Orthorhombic HfCrC from first principles

This crystal was built from HfMoC (Pnma; itself made from Nb2C by substitution) by replacing Mo by Cr.

PBE: plane-wave DFT (GPAW), gave the structure
MACE-MPA-0: machine-learned potential, relaxed for itself
PBEsol: plane-wave DFT (VASP), relaxed for itself

Computing times, on virtual CPUs of a shared server
Method | k-points | One run
PBE (GPAW) | 3×10×7 | 2.9 min on 6 CPUs
PBEsol (VASP) | 3×10×7 | not given
r2SCAN (VASP) | 3×10×7 | not given
MACE-MPA-0 | n/a | under 1 s on 1 CPU
One run is the wall time to compute the 12-atom cell from scratch, at fixed geometry with those k-points, plus any analysis of its bands, orbitals and charges, which differs between methods.

An atom moved by 0.8 Å as the cell relaxed, so its bonds may not be those that it was built with. The cell's proportions changed by 30% as it relaxed. A machine-learned potential finds that this structure, once disturbed, distorts and gains at least 37 meV per atom. The density of states is a broadened average over interpolated bands, and can be 20% or more from the value at the Fermi level itself. The properties listed below are for a state with no moment on Cr. The formation energy's elemental references include diamond-cubic C.

{"space_group": "Pnma (No. 62)", "abc_angstrom": [9.438, 3.086, 5.507], "angles": [90, 90, 90], "sites": [["C", "4c", 0.1309, 0.75, 0.4125], ["Cr", "4c", 0.0779, 0.25, 0.6129], ["Hf", "4c", 0.1565, 0.25, 0.1106]]}

Formation energy (eV/atom): PBE gives −0.301, MACE-MPA-0 gives −0.291, PBEsol gives −0.328
Volume per atom (Å³): PBE gives 13.36, MACE-MPA-0 gives 13.05, PBEsol gives 12.85
Density of states within 0.4 eV of E_F (states/eV per atom): PBE gives 0.76, PBEsol gives 0.73

It has no band gap in PBE, and the states at the Fermi level are mainly Cr d.

At 0 K, MACE-MPA-0 finds it unstable against strain.